Ti2ZnAl3 (P63/mmc)

Ti2ZnAl3 was derived from Sc2ZnAl3 (P63/mmc) by replacing Sc by Ti.

We optimised the atoms and lattice with plane-wave r2SCAN, keeping the symmetry. For comparison we relaxed it with the hybrid HSE06 and PBEsol.

Computing times, on virtual CPUs of a shared AMD EPYC server
Method | k-points | One run
r2SCAN | 7×7×4 | 31 s on 1 CPU
PBEsol | 7×7×4 | 30 s on 1 CPU
r2SCAN+D3(BJ)-ATM+SOC | 7×7×4 | 67 s on 1 CPU
HSE06 | 7×7×4 | 38 s on 6 CPUs
PBEsol+DMFT (w2dynamics) | 8×8×4 | not given
One run is the wall time to compute the 12-atom cell from scratch, at fixed geometry with those k-points, plus any analysis of its bands, orbitals and charges, which differs between methods. DMFT's k-points and times are for primitive cells, which can have fewer atoms, and one run covers its bands and all the iterations of its loop.

The resistivity is only the part that phonons cause in a perfect, ordered crystal, by the Boltzmann equation with harmonic phonons and no thermal expansion. In tests, half of 74 compounds measured 1.1 to 2 times r2SCAN's value, or 1.2 to 2.1 times PBEsol's, in part from their defects. A quarter measured more, carbides often several times as much, and a few about a third less than was computed. The mean over directions is the inverse of the mean conductivity, and is near a polycrystal's value. HSE06 tends to make a metal's bands too wide and its moments too large, so a GGA is often nearer to measurement. The density of states is a broadened average over interpolated bands, and can be 20% or more from the value at the Fermi level itself.

{"space_group": "P63/mmc (No. 194)", "abc_angstrom": [5.144, 5.144, 8.093], "angles": [90, 90, 120], "sites": [["Al", "6h", 0.3424, 0.1712, 0.25], ["Ti", "4f", 0.3333, 0.6667, 0.0706], ["Zn", "2a", 0, 0, 0]]}

Property | Method and value
Formation energy (eV/atom) | r2SCAN gives −0.398, HSE06 gives −0.358, PBEsol gives −0.344
Volume per atom (Å³) | r2SCAN gives 15.45, HSE06 gives 15.50, PBEsol gives 15.29
Resistivity from phonons at 300 K (mean over directions), in μΩ cm | r2SCAN gives 37.9, PBEsol gives 41.3
Bulk modulus (GPa) | HSE06 gives 120, PBEsol gives 120
Density of states within 0.4 eV of E_F (states/eV per atom) | r2SCAN gives 0.61, HSE06 gives 0.45, PBEsol gives 0.66
Shear modulus (GPa) | HSE06 gives 94, PBEsol gives 91

It has no band gap in r2SCAN, and the states at the Fermi level are mainly Ti d. It has none in HSE06 either. Dynamical mean-field theory (PBEsol+DMFT in w2dynamics; U = 3.7 eV and J = 0.57 eV on Ti d) describes the paramagnet at 600 K. Such results depend on U and J. The paramagnet is a Fermi liquid. It has a mass enhancement of 1.3 and no large unscreened d moment.

At 0 K, r2SCAN finds no imaginary vibration in a supercell of 96 atoms.